Relaxed structures: Ca2AuCu3Ge4

One point defect at a time was put into Ca2AuCu3Ge4: Ca vacancy; Au-on-Ge antisite (site 1 of 3); Cu-on-Ge antisite (site 3 of 3). The perfect cell has 30 atoms. Its lattice was held, and the atoms relaxed.

Ca2AuCu3Ge4 (P-4m2), relaxed in r2SCAN:
{"group": "P-4m2", "cell": {"a": 4.159, "c": 10.391}, "sites": [["Au", "1b", 0.5, 0.5, 0], ["Ca", "2g", 0, 0.5, 0.7501], ["Cu", "1a", 0, 0, 0], ["Cu", "2g", 0, 0.5, 0.3702], ["Ge", "1c", 0.5, 0.5, 0.5], ["Ge", "1d", 0, 0, 0.5], ["Ge", "2g", 0, 0.5, 0.142]]}

Ca2AuCu3Ge4 (P-4m2), relaxed in PBEsol:
{"group": "P-4m2", "cell": {"a": 4.128, "c": 10.351}, "sites": [["Au", "1b", 0.5, 0.5, 0], ["Ca", "2g", 0, 0.5, 0.7503], ["Cu", "1a", 0, 0, 0], ["Cu", "2g", 0, 0.5, 0.3696], ["Ge", "1c", 0.5, 0.5, 0.5], ["Ge", "1d", 0, 0, 0.5], ["Ge", "2g", 0, 0.5, 0.1422]]}

A neutral Ca vacancy in Ca2AuCu3Ge4 (P-4m2), 30-atom cell, relaxed in r2SCAN:
29
Lattice="4.1588 4.1588 0 -4.1588 8.3176 0 0 0 10.3912" pbc="T T T"
Au 2.086 2.093 0.007
Au -2.079 6.238 0.016
Au 2.073 6.225 0.007
Ge -2.028 4.128 1.481
Ge 2.079 4.159 1.488
Ge -2.131 8.348 1.481
Ca 0.011 6.241 2.607
Ca -0.011 10.394 2.607
Cu 2.079 4.159 3.848
Cu -2.073 8.308 3.85
Cu 2.073 8.328 3.85
Ge 0.002 0.022 5.164
Ge 2.057 2.076 5.165
Ge -0.002 4.137 5.164
Ge -2.079 6.238 5.211
Ge 2.102 6.242 5.165
Ge 0 8.318 5.21
Cu 0.016 6.223 6.54
Cu -0.016 10.412 6.54
Cu 0 2.079 6.562
Ca 2.079 4.159 7.784
Ca -2.078 8.317 7.79
Ca 2.078 8.318 7.79
Ge 0 2.079 8.938
Ge -0.008 6.243 8.918
Ge 0.008 10.392 8.918
Cu 0.009 4.156 10.388
Cu 4.15 4.162 10.388
Cu 0 8.318 10.388

A neutral Ca vacancy in Ca2AuCu3Ge4 (P-4m2), 30-atom cell, relaxed in PBEsol:
29
Lattice="4.1278 4.1278 0 -4.1278 8.2555 0 0 0 10.351" pbc="T T T"
Au 2.07 2.079 0.004
Au -2.064 6.192 0.022
Au 2.058 6.177 0.004
Cu 0 8.256 0.005
Ge -2.002 4.092 1.479
Ge 2.064 4.128 1.488
Ge -2.125 8.291 1.479
Ca 0.007 6.201 2.592
Ca -0.007 10.31 2.592
Cu 2.064 4.128 3.826
Cu -2.054 8.242 3.83
Cu 2.054 8.269 3.83
Ge 0.001 0.016 5.143
Ge 2.046 2.061 5.144
Ge -0.001 4.112 5.143
Ge 2.081 6.195 5.144
Ge -2.064 6.192 5.194
Ge 0 8.256 5.193
Cu 0 2.064 6.537
Cu 0.016 6.177 6.524
Cu -0.016 10.334 6.524
Ca -2.064 4.128 7.764
Ca 2.064 4.128 7.754
Ca -2.063 8.255 7.764
Ge 0 2.064 8.895
Ge -0.01 6.2 8.883
Ge 0.01 10.311 8.883
Cu 0.012 4.128 10.34
Cu 4.116 4.128 10.34

A neutral Au-on-Ge antisite (site 1 of 3) in Ca2AuCu3Ge4 (P-4m2), 30-atom cell, relaxed in r2SCAN:
{"group": "C222", "cell": {"a": 5.881, "b": 17.644, "c": 10.391}, "sites": [["Au", "2b", 0, 0.5, 0], ["Au", "2c", 0, 0.5, 0.5], ["Au", "4g", 0, 0.1675, 0], ["Ca", "4k", 0.25, 0.25, 0.7501], ["Ca", "8l", 0.2477, 0.4165, 0.2507], ["Cu", "2a", 0, 0, 0], ["Cu", "4g", 0, 0.3328, 0], ["Cu", "4k", 0.25, 0.25, 0.3714], ["Cu", "8l", 0.2332, 0.0873, 0.6326], ["Ge", "2d", 0, 0, 0.5], ["Ge", "4h", 0, 0.1702, 0.5], ["Ge", "4h", 0, 0.3365, 0.5], ["Ge", "4k", 0.25, 0.25, 0.1431], ["Ge", "8l", 0.2499, 0.4163, 0.8589]]}

A neutral Au-on-Ge antisite (site 1 of 3) in Ca2AuCu3Ge4 (P-4m2), 30-atom cell, relaxed in PBEsol:
{"group": "C222", "cell": {"a": 5.838, "b": 17.513, "c": 10.351}, "sites": [["Au", "2b", 0, 0.5, 0], ["Au", "2c", 0, 0.5, 0.5], ["Au", "4g", 0, 0.1678, 0], ["Ca", "4k", 0.25, 0.25, 0.7498], ["Ca", "8l", 0.247, 0.4167, 0.2505], ["Cu", "2a", 0, 0, 0], ["Cu", "4g", 0, 0.3326, 0], ["Cu", "4k", 0.25, 0.25, 0.3714], ["Cu", "8l", 0.233, 0.087, 0.6337], ["Ge", "2d", 0, 0, 0.5], ["Ge", "4h", 0, 0.1698, 0.5], ["Ge", "4h", 0, 0.3372, 0.5], ["Ge", "4k", 0.25, 0.25, 0.1437], ["Ge", "8l", 0.2499, 0.0839, 0.8592]]}

A neutral Cu-on-Ge antisite (site 3 of 3) in Ca2AuCu3Ge4 (P-4m2), 30-atom cell, relaxed in r2SCAN:
30
Lattice="4.1588 4.1588 0 -4.1588 8.3176 0 0 0 10.3912" pbc="T T T"
Au 2.059 6.239 0.007
Au -2.059 10.396 0.007
Cu -0.003 4.202 0.06
Cu 0.003 12.433 0.06
Ge 2.079 4.159 1.462
Ge -2.073 8.312 1.459
Ge 2.073 8.323 1.459
Ca 0 2.079 2.574
Ca -0.012 6.253 2.61
Ca 0.012 10.382 2.61
Cu -2.07 4.147 3.836
Cu 2.079 4.159 3.839
Cu -2.088 8.33 3.836
Ge -0.001 0.015 5.2
Ge 2.068 2.083 5.197
Ge 0.001 4.144 5.2
Ge -2.079 6.238 5.173
Ge 2.091 6.235 5.197
Ge 0 8.318 5.181
Cu -0.002 6.234 6.524
Cu 0.002 10.401 6.524
Cu 0 2.079 6.583
Ca 2.079 4.159 7.811
Ca -2.086 8.333 7.78
Ca 2.086 8.302 7.78
Ge -0.001 6.252 8.896
Ge 0.001 10.383 8.896
Cu 0 2.079 8.986
Au -2.079 6.238 10.37
Cu 0 8.318 10.361

A neutral Cu-on-Ge antisite (site 3 of 3) in Ca2AuCu3Ge4 (P-4m2), 30-atom cell, relaxed in PBEsol:
30
Lattice="4.1278 4.1278 0 -4.1278 8.2555 0 0 0 10.351" pbc="T T T"
Cu -0.002 4.151 0.049
Au 2.06 6.19 0.004
Au -2.06 10.321 0.004
Cu 0.002 12.36 0.049
Ge 2.064 4.128 1.462
Ge -2.056 8.253 1.458
Ge 2.056 8.258 1.458
Ca 0 2.064 2.569
Ca -0.01 6.203 2.592
Ca 0.01 10.308 2.592
Cu -2.057 4.118 3.816
Cu 2.064 4.128 3.819
Cu -2.071 8.266 3.816
Ge -0.001 0.007 5.177
Ge 2.059 2.067 5.176
Ge 0.001 4.121 5.177
Ge -2.064 6.192 5.156
Ge 2.068 6.188 5.176
Ge 0 8.256 5.164
Cu 0 2.064 6.544
Cu -0.005 6.19 6.513
Cu 0.005 10.321 6.513
Ca -2.054 4.109 7.757
Ca 2.064 4.128 7.784
Ca -2.074 8.274 7.757
Cu 0 2.064 8.922
Ge 0.003 6.204 8.87
Ge -0.003 10.307 8.87
Au -2.064 6.192 10.336
Cu 0 8.256 10.332
